Crystal record: Ru2IrCo (Pmm2)

Ru2IrCo was derived from Ru2IrNi (Pmm2; itself made from Ru by substitution) by replacing Ni by Co.

How was it computed?
Structure relaxed by PBEsol in the program VASP. Relaxed separately: the machine-learned potential MACE-MPA-0.

Computing times, on virtual CPUs of a shared server
Method | k-points | One run
PBEsol (VASP) | 13×8×8 | 7.2 min on 1 CPU
r2SCAN (VASP) | 13×8×8 | 8.2 min on 4 CPUs
MACE-MPA-0 | n/a | under 1 s on 1 CPU
One run is the wall time to compute the 4-atom cell from scratch, at fixed geometry with those k-points, plus any analysis of its bands, orbitals and charges, which differs between methods.

The plasma energy is the unscreened one, from the bands' slopes on the Fermi surface, which was sampled on a fine grid of its own, and not on the k-mesh. It is not the plasmon's energy, which is shifted by transitions between bands. Among metals that have been measured, Drude fits to optical data mostly come within 10% of such values for simple and noble metals. They are up to about 40% lower for transition metals and their compounds, and lower still for strongly correlated ones. The mean over directions is a root mean square. Spin-orbit coupling can matter with Ir: in tests on metals with 5d elements, it lowered the plasma energy by 5% typically and 17% at most. Bulk Ru2IrCo was computed with parallel spins. At its relaxed geometry under PBEsol, the lower of two antiparallel starts ends within 15 meV per magnetic atom, so the true order is left open.

Where are the atoms?
{"space_group": "Pmm2 (No. 25)", "abc_angstrom": [2.674, 4.18, 4.581], "angles": [90, 90, 90], "sites": [["Co", "1b", 0, 0.5, 0.6663], ["Ru", "1c", 0.5, 0, 0.8283], ["Ru", "1d", 0.5, 0.5, 0.1627], ["Ir", "1a", 0, 0, 0.3426]]}

What is known of its stability?
At 0 K, MACE-MPA-0 finds no imaginary vibration in a supercell of 64 atoms. In PBEsol it is unstable against its elements.

What does the calculation predict?
Property | PBEsol | MACE-MPA-0
Formation energy (eV/atom) | 0.033 | 0.033
Spin moment per atom (μB) | 0.14 | n/a
Volume per atom (Å³) | 12.80 | 13.31
Drude plasma energy (mean over directions), in eV | 6.54 | n/a

It has no band gap in PBEsol, and the states at the Fermi level are mainly Ru d and Co d. r2SCAN in the program VASP disagrees on the spin moment per atom, giving 0.35 μB.